Relaxed structures: Zr3STe5

In Zr3STe5, every Zr atom was replaced by Ti, Ge or Sn. Each began in the structure of Zr3STe5, and the atoms and the lattice relaxed within its symmetry.

Zr3STe5 (P3m1), relaxed in LDA (GPAW):
{"group": "P3m1", "cell": {"a": 3.785, "c": 19.08}, "sites": [["S", "1a", 0, 0, 0.9188], ["Te", "1a", 0, 0, 0.2358], ["Te", "1a", 0, 0, 0.5766], ["Te", "1c", "2/3", "1/3", 0.0843], ["Te", "1c", "2/3", "1/3", 0.427], ["Te", "1c", "2/3", "1/3", 0.7679], ["Zr", "1b", "1/3", "2/3", 0.3313], ["Zr", "1b", "1/3", "2/3", 0.6724], ["Zr", "1b", "1/3", "2/3", 0.9858]]}

Zr3STe5 (P3m1), relaxed in SCAN+rVV10 (VASP):
{"group": "P3m1", "cell": {"a": 3.923, "c": 19.96}, "sites": [["S", "1a", 0, 0, 0.9226], ["Te", "1a", 0, 0, 0.2412], ["Te", "1a", 0, 0, 0.5834], ["Te", "1c", "2/3", "1/3", 0.0777], ["Te", "1c", "2/3", "1/3", 0.4219], ["Te", "1c", "2/3", "1/3", 0.764], ["Zr", "1b", "1/3", "2/3", 0.3315], ["Zr", "1b", "1/3", "2/3", 0.6736], ["Zr", "1b", "1/3", "2/3", 0.9842]]}

Ti3STe5 (P3m1), relaxed in SCAN+rVV10 (VASP):
{"group": "P3m1", "cell": {"a": 3.674, "c": 19.983}, "sites": [["S", "1a", 0, 0, 0.9241], ["Te", "1a", 0, 0, 0.2437], ["Te", "1a", 0, 0, 0.5873], ["Te", "1c", "2/3", "1/3", 0.0746], ["Te", "1c", "2/3", "1/3", 0.4189], ["Te", "1c", "2/3", "1/3", 0.7628], ["Ti", "1b", "1/3", "2/3", 0.331], ["Ti", "1b", "1/3", "2/3", 0.6747], ["Ti", "1b", "1/3", "2/3", 0.9829]]}

Ti3STe5 (P3m1), relaxed in LDA (SIESTA):
{"group": "P3m1", "cell": {"a": 3.631, "c": 18.917}, "sites": [["S", "1a", 0, 0, 0.919], ["Te", "1a", 0, 0, 0.2392], ["Te", "1a", 0, 0, 0.583], ["Te", "1c", "2/3", "1/3", 0.0782], ["Te", "1c", "2/3", "1/3", 0.4241], ["Te", "1c", "2/3", "1/3", 0.7681], ["Ti", "1b", "1/3", "2/3", 0.3316], ["Ti", "1b", "1/3", "2/3", 0.6753], ["Ti", "1b", "1/3", "2/3", 0.9815]]}

Ge3STe5 (P3m1), unstable to distortion according to a learned potential, relaxed in r2SCAN+rVV10 (our DFT code):
{"group": "P3m1", "cell": {"a": 4.062, "c": 16.426}, "sites": [["Ge", "1b", "1/3", "2/3", 0.3411], ["Ge", "1b", "1/3", "2/3", 0.6816], ["Ge", "1b", "1/3", "2/3", 0.9733], ["S", "1a", 0, 0, 0.8818], ["Te", "1a", 0, 0, 0.2472], ["Te", "1a", 0, 0, 0.5804], ["Te", "1c", "2/3", "1/3", 0.0651], ["Te", "1c", "2/3", "1/3", 0.4516], ["Te", "1c", "2/3", "1/3", 0.7779]]}

Ge3STe5 (P3m1), unstable to distortion according to a learned potential, relaxed in SCAN+rVV10 (VASP):
{"group": "P3m1", "cell": {"a": 4.07, "c": 16.217}, "sites": [["Ge", "1b", "1/3", "2/3", 0.3394], ["Ge", "1b", "1/3", "2/3", 0.6821], ["Ge", "1b", "1/3", "2/3", 0.9745], ["S", "1a", 0, 0, 0.8783], ["Te", "1a", 0, 0, 0.2449], ["Te", "1a", 0, 0, 0.5803], ["Te", "1c", "2/3", "1/3", 0.0672], ["Te", "1c", "2/3", "1/3", 0.4539], ["Te", "1c", "2/3", "1/3", 0.7794]]}

Ge3STe5 (P3m1), unstable to distortion according to a learned potential, relaxed in LDA (SIESTA):
{"group": "P3m1", "cell": {"a": 4.091, "c": 15.77}, "sites": [["Ge", "1b", "1/3", "2/3", 0.3322], ["Ge", "1b", "1/3", "2/3", 0.6833], ["Ge", "1b", "1/3", "2/3", 0.979], ["S", "1a", 0, 0, 0.8905], ["Te", "1a", 0, 0, 0.2319], ["Te", "1a", 0, 0, 0.5776], ["Te", "1c", "2/3", "1/3", 0.0776], ["Te", "1c", "2/3", "1/3", 0.4445], ["Te", "1c", "2/3", "1/3", 0.7835]]}

Ti3STe5 (P3m1), held on the lattice of Zr3STe5, relaxed in rVV10 (our DFT code):
{"group": "P3m1", "cell": {"a": 3.958, "c": 19.888}, "sites": [["S", "1a", 0, 0, 0.93], ["Te", "1a", 0, 0, 0.2475], ["Te", "1a", 0, 0, 0.5884], ["Te", "1c", "2/3", "1/3", 0.0731], ["Te", "1c", "2/3", "1/3", 0.4166], ["Te", "1c", "2/3", "1/3", 0.7576], ["Ti", "1b", "1/3", "2/3", 0.332], ["Ti", "1b", "1/3", "2/3", 0.6729], ["Ti", "1b", "1/3", "2/3", 0.982]]}

Ti3STe5 (P3m1), held on the lattice of Zr3STe5, relaxed in r2SCAN+rVV10 (our DFT code):
{"group": "P3m1", "cell": {"a": 3.932, "c": 19.876}, "sites": [["S", "1a", 0, 0, 0.9302], ["Te", "1a", 0, 0, 0.2499], ["Te", "1a", 0, 0, 0.5903], ["Te", "1c", "2/3", "1/3", 0.0705], ["Te", "1c", "2/3", "1/3", 0.4155], ["Te", "1c", "2/3", "1/3", 0.756], ["Ti", "1b", "1/3", "2/3", 0.3327], ["Ti", "1b", "1/3", "2/3", 0.6729], ["Ti", "1b", "1/3", "2/3", 0.982]]}

Ti3STe5 (P3m1), held on the lattice of Zr3STe5, relaxed in SCAN+rVV10 (VASP):
{"group": "P3m1", "cell": {"a": 3.923, "c": 19.963}, "sites": [["S", "1a", 0, 0, 0.9222], ["Te", "1a", 0, 0, 0.2542], ["Te", "1a", 0, 0, 0.5949], ["Te", "1c", "2/3", "1/3", 0.0617], ["Te", "1c", "2/3", "1/3", 0.4195], ["Te", "1c", "2/3", "1/3", 0.7598], ["Ti", "1b", "1/3", "2/3", 0.337], ["Ti", "1b", "1/3", "2/3", 0.6775], ["Ti", "1b", "1/3", "2/3", 0.9732]]}

Ti3STe5 (P3m1), held on the lattice of Zr3STe5, relaxed in LDA (SIESTA):
{"group": "P3m1", "cell": {"a": 3.822, "c": 19.188}, "sites": [["S", "1a", 0, 0, 0.9307], ["Te", "1a", 0, 0, 0.2448], ["Te", "1a", 0, 0, 0.5821], ["Te", "1c", "2/3", "1/3", 0.079], ["Te", "1c", "2/3", "1/3", 0.4194], ["Te", "1c", "2/3", "1/3", 0.7571], ["Ti", "1b", "1/3", "2/3", 0.332], ["Ti", "1b", "1/3", "2/3", 0.6695], ["Ti", "1b", "1/3", "2/3", 0.9854]]}
